Computed properties of W2MoSi6 (C2/m)

The starting structure is that of WSi2 (I4/mmm), with 1/3 of the W replaced by Mo in one ordered arrangement.

How was it computed?
The geometry is from PBEsol (GPAW, 500 eV cutoff) under symmetry constraints. Values from the machine-learned potential MACE-MPA-0 follow a separate relaxation.

Computing times, on virtual CPUs of a shared server
Method | k-points | One run
PBEsol (GPAW) | 8×8×7 | 3.5 min on 4 CPUs
MACE-MPA-0 | n/a | under 1 s on 1 CPU
One run is the wall time to compute the 9-atom cell from scratch, at fixed geometry with those k-points, plus any analysis of its bands, orbitals and charges, which differs between methods.

The density of states is a broadened average over interpolated bands, and can be 20% or more from the value at the Fermi level itself. The k-mesh alone can make changes of about 3% in the density of states, so its trend here is hardly resolved. A review of the runs doubts the density of states, as the average over energy may be far from the value at the Fermi level itself, and can even change the other way.

Where are the atoms?
The crystal is monoclinic (C2/m). Its primitive cell in JSON:
{"lattice_angstrom": [[6.3997, 0.0, -0.0001], [4.7967, 4.2366, -0.0001], [-0.7901, -0.2989, 4.4422]], "species": ["Si", "Si", "Si", "Si", "Si", "Si", "Mo", "W", "W"], "fractional": [[0.8889, 0.8889, 0.4465], [0.7787, 0.7787, 0.8877], [0.5551, 0.5551, 0.78], [0.4449, 0.4449, 0.22], [0.2213, 0.2213, 0.1123], [0.1111, 0.1111, 0.5535], [0.0, 0.0, 0.0], [0.6665, 0.6665, 0.3333], [0.3335, 0.3335, 0.6667]]}

What is known of its stability?
At 0 K, MACE-MPA-0 finds no imaginary vibration in a supercell of 72 atoms.

What does the calculation predict?
Formation energy (eV/atom): PBEsol gives −0.493, MACE-MPA-0 gives −0.414
Volume per atom (Å³): PBEsol gives 13.38, MACE-MPA-0 gives 13.53
Bulk modulus (GPa): MACE-MPA-0 gives 289
Density of states at E_F (states/eV per atom): PBEsol gives 0.09

It has no band gap in PBEsol, and the states at the Fermi level are mainly W d and Mo d.